Relaxed structures: CaBi2O4

Sheets with different numbers of (0001) layers were taken from layered CaBi2O4, stacked as in the bulk. Indices refer to the conventional cell of the ordered crystal (R-3m). Each sheet stands free in vacuum, and its atoms and in-plane lattice relaxed.

CaBi2O4 (R-3m), relaxed in rev-vdW-DF2 (VASP):
{"group": "R-3m", "cell": {"a": 3.948, "c": 28.969}, "sites": [["Bi", "6c", 0, 0, 0.2293], ["Ca", "3a", 0, 0, 0], ["O", "6c", 0, 0, 0.1035], ["O", "6c", 0, 0, 0.2996]]}

CaBi2O4 (R-3m), relaxed in r2SCAN+rVV10 (VASP):
{"group": "R-3m", "cell": {"a": 3.922, "c": 28.712}, "sites": [["Bi", "6c", 0, 0, 0.2296], ["Ca", "3a", 0, 0, 0], ["O", "6c", 0, 0, 0.1001], ["O", "6c", 0, 0, 0.2996]]}

CaBi2O4 (R-3m), relaxed in LDA (SIESTA):
{"group": "R-3m", "cell": {"a": 3.946, "c": 27.56}, "sites": [["Bi", "6c", 0, 0, 0.2273], ["Ca", "3a", 0, 0, 0], ["O", "6c", 0, 0, 0.1049], ["O", "6c", 0, 0, 0.3014]]}

A sheet of CaBi2O4 (R-3m), 1 layer, relaxed in rev-vdW-DF2 (VASP):
7
Lattice="3.9403 0 0 -1.9702 3.4124 0 0 0 19.0281" pbc="T T F"
O 0 0 6.549
Bi 0 2.275 6.502
O 0 2.275 8.534
Ca 0 0 9.514
O 1.97 1.137 10.494
O 0 0 12.479
Bi 1.97 1.137 12.526

A sheet of CaBi2O4 (R-3m), 1 layer, relaxed in r2SCAN+rVV10 (VASP):
7
Lattice="3.9158 0 0 -1.9579 3.3912 0 0 0 19.0281" pbc="T T F"
Bi 0 2.261 6.531
O 0 0 6.644
O 0 2.261 8.538
Ca 0 0 9.514
O 1.958 1.13 10.49
O 0 0 12.384
Bi 1.958 1.13 12.497

A sheet of CaBi2O4 (R-3m), 1 layer, relaxed in LDA (SIESTA):
7
Lattice="3.9338 0 0 -1.9669 3.4067 0 0 0 19.0281" pbc="T T F"
Bi 0 2.271 6.612
O 0 0 6.719
O 0 2.271 8.642
Ca 0 0 9.514
O 1.967 1.136 10.386
O 0 0 12.309
Bi 1.967 1.136 12.416

A sheet of CaBi2O4 (R-3m), 2 layers, relaxed in rev-vdW-DF2 (VASP):
14
Lattice="3.9426 0 0 -1.9713 3.4144 0 0 0 28.6828" pbc="T T F"
O 0 0 6.514
Bi 0 2.276 6.468
O 0 2.276 8.499
Ca 0 0 9.479
O 1.971 1.138 10.465
O 0 0 12.488
Bi 1.971 1.138 12.503
Bi 0 0 16.18
O 1.971 1.138 16.194
O 0 0 18.218
Ca 1.971 1.138 19.204
O 0 2.276 20.183
O 1.971 1.138 22.168
Bi 0 2.276 22.215

A sheet of CaBi2O4 (R-3m), 2 layers, relaxed in r2SCAN+rVV10 (VASP):
14
Lattice="3.9185 0 0 -1.9592 3.3935 0 0 0 28.6828" pbc="T T F"
Bi 0 2.262 6.554
O 0 0 6.669
O 0 2.262 8.561
Ca 0 0 9.534
O 1.959 1.131 10.51
O 0 0 12.419
Bi 1.959 1.131 12.521
Bi 0 0 16.162
O 1.959 1.131 16.263
O 0 0 18.173
Ca 1.959 1.131 19.149
O 0 2.262 20.122
O 1.959 1.131 22.013
Bi 0 2.262 22.129

A sheet of CaBi2O4 (R-3m), 2 layers, relaxed in LDA (SIESTA):
14
Lattice="3.94 0 0 -1.97 3.4121 0 0 0 28.6828" pbc="T T F"
Bi 0 2.275 6.841
O 0 0 6.948
O 0 2.275 8.871
Ca 0 0 9.738
O 1.97 1.137 10.625
O 0 0 12.644
Bi 1.97 1.137 12.669
Bi 0 0 16.014
O 1.97 1.137 16.039
O 0 0 18.058
Ca 1.97 1.137 18.944
O 0 2.275 19.812
O 1.97 1.137 21.735
Bi 0 2.275 21.842
